Relaxed structures: NbWSSe3

In NbWSSe3, every Nb atom was replaced by V, Mo, Hf or Ta. Each began in the structure of NbWSSe3, and the atoms and the lattice relaxed within its symmetry.

VWSSe3 (P3m1), spin-polarized, relaxed in rev-vdW-DF2 (VASP):
{"group": "P3m1", "cell": {"a": 3.274, "c": 12.653}, "sites": [["S", "1b", "1/3", "2/3", 0.6283], ["Se", "1b", "1/3", "2/3", 0.8694], ["Se", "1c", "2/3", "1/3", 0.1202], ["Se", "1c", "2/3", "1/3", 0.3886], ["V", "1c", "2/3", "1/3", 0.739], ["W", "1b", "1/3", "2/3", 0.2545]]}

VWSSe3 (P3m1), held on the lattice of NbWSSe3, spin-polarized, relaxed in rev-vdW-DF2 (VASP):
{"group": "P3m1", "cell": {"a": 3.344, "c": 12.751}, "sites": [["S", "1b", "1/3", "2/3", 0.6305], ["Se", "1b", "1/3", "2/3", 0.8674], ["Se", "1c", "2/3", "1/3", 0.1231], ["Se", "1c", "2/3", "1/3", 0.3855], ["V", "1c", "2/3", "1/3", 0.7391], ["W", "1b", "1/3", "2/3", 0.2544]]}
